Magnetic moments of CsAgVF6 (Imma)

The starting structure is that of CsCuRhF6 (Imma), with Rh replaced by V, and Cu replaced by Ag.

VASP relaxed the atoms and the lattice in PBE+U, with PBE PAW potentials (F, V_pv, Ag, Cs_sv), a 520 eV cutoff, Gaussian smearing of 0.05 eV, U = 3.25 eV on V d and 4×4×4 k-points along the computed cell's own vectors. r2SCAN was run once at that geometry, with no U, from the same starting spins. The spins are collinear and spin–orbit coupling is left out, so no moment has an orbital part. An atom's moment is the part within a sphere round it, so the atoms' moments needn't add up to the cell's. In a test, such moments on V to Ni lay typically 0.2 to 0.4 μB from measured ordered moments. In a test, a search of spin orders like the one below ended with antiparallel spins for three in four known antiferromagnets, and with parallel ones for seven in eight ferromagnets.

Computing times, on virtual CPUs of a shared Intel Xeon server
Method | k-points | Work | Runs | Total CPU time
PBE+U (VASP) | 4×4×4 | 1 cell of 18 atoms, relaxed | 9 | 8.3 h
r2SCAN (VASP) | 4×4×4 | 1 cell of 18 atoms, fixed geometry | 1 | 15 h
A total includes any relaxation, mostly from another method's geometry, and further runs for band edges, spin states, other properties or references, whose cells and meshes can differ.

The atoms moved far, or the cell changed much in shape, as it relaxed. So its bonds may not be those of the starting structure. In a metal, r2SCAN tends to overstate moments. The PBE+U formation energy is against the pure elements, each relaxed by the same method but with no U on V. It includes the fitted corrections of Wang et al. (2021) that the Materials Project uses: −0.462 eV for each F and −1.700 eV for each V. In a test on known compounds, such values lay typically 0.05 eV per atom from measured enthalpies, and over 0.18 in one case of ten. It doesn't show whether the crystal is stable against other compounds.

Net spin moment of the 18-atom cell: PBE+U gives 2.00 μB, r2SCAN gives 2.00 μB
Formation energy: PBE+U gives −2.702 eV/atom
Volume: PBE+U gives 18.22 Å³ per atom

In PBE+U the state given has parallel spins, and no gap or one of under 0.1 eV. Its spins started with sizes of 3 μB on V. The crystal was first relaxed from a start with parallel spins, and one other pattern of signs was then tried at that geometry. The first state is the one given. The other had antiparallel spins that cancel, and lay 4 meV per atom of V above it. So small a difference leaves the true order open. The relaxation kept the symmetry of the atoms and their starting spins. Any distortions of under 0.02 Å were then averaged out.

The crystal is orthorhombic (Imma). Its 18-atom cell in POSCAR format:
CsAgVF6
1.0
-3.9059 3.852 5.4498
3.9059 -3.852 5.4498
3.9059 3.852 -5.4498
F V Ag Cs
12 2 2 2
Direct
0.7073 0.9573 0.75
0.4061 0.6561 0.75
0.918 0.7146 0.8725
0.3422 0.0455 0.6275
0.918 0.0455 0.2034
0.3422 0.7146 0.2966
0.2927 0.0427 0.25
0.5939 0.3439 0.25
0.082 0.2854 0.1275
0.6578 0.9545 0.3725
0.082 0.9545 0.7966
0.6578 0.2854 0.7034
0.5 0 0.5
0 0 0
0.5 0 0
0.5 0.5 0.5
0.884 0.634 0.25
0.116 0.366 0.75

Spin moments in μB, in the same order of atoms:
PBE+U: 0.00 −0.03 −0.02 −0.02 −0.02 −0.02 0.00 −0.03 −0.02 −0.02 −0.02 −0.02 1.17 1.17 −0.11 −0.11 0.00 0.00
r2SCAN: 0.00 −0.05 −0.01 −0.01 −0.01 −0.01 0.00 −0.05 −0.01 −0.01 −0.01 −0.01 1.20 1.20 −0.16 −0.16 0.00 0.00